Relaxed structures: KInTe2

In KInTe2, a fraction x of the In atoms was replaced by Al. Every composition used one cell of 8 atoms with 2 of these sites, and the atoms and the lattice relaxed.

KInTe2 (I4/mcm), relaxed in PBEsol+D3(BJ) (our DFT code):
{"group": "I4/mcm", "cell": {"a": 8.292, "c": 7.124}, "sites": [["In", "4b", 0, 0.5, 0.25], ["K", "4a", 0, 0, 0.25], ["Te", "8h", 0.185, 0.315, 0]]}

K2AlInTe4 (I-42m), relaxed in PBEsol+D3(BJ) (our DFT code):
{"group": "I-42m", "cell": {"a": 8.27, "c": 6.967}, "sites": [["Al", "2b", 0, 0, 0.5], ["In", "2a", 0, 0, 0], ["K", "4c", 0, 0.5, 0], ["Te", "8i", 0.1783, 0.1783, 0.7338]]}

K2AlInTe4 (I-42m), relaxed in PBE (CP2K):
{"group": "I-42m", "cell": {"a": 8.793, "c": 7.271}, "sites": [["Al", "2b", 0, 0, 0.5], ["In", "2a", 0, 0, 0], ["K", "4c", 0, 0.5, 0], ["Te", "8i", 0.1682, 0.1682, 0.7316]]}

KAlTe2 (I4/mcm), relaxed in PBEsol (VASP):
{"group": "I4/mcm", "cell": {"a": 8.505, "c": 6.902}, "sites": [["Al", "4b", 0, 0.5, 0.25], ["K", "4a", 0, 0, 0.25], ["Te", "8h", 0.1675, 0.3325, 0.5]]}

KAlTe2 (I4/mcm), relaxed in PBEsol+D3(BJ) (our DFT code):
{"group": "I4/mcm", "cell": {"a": 8.247, "c": 6.776}, "sites": [["Al", "4b", 0, 0.5, 0.25], ["K", "4a", 0, 0, 0.25], ["Te", "8h", 0.1728, 0.3272, 0]]}

KAlTe2 (I4/mcm), relaxed in PBE (CP2K):
{"group": "I4/mcm", "cell": {"a": 8.756, "c": 7.026}, "sites": [["Al", "4b", 0, 0.5, 0.25], ["K", "4a", 0, 0, 0.25], ["Te", "8h", 0.1629, 0.3371, 0.5]]}
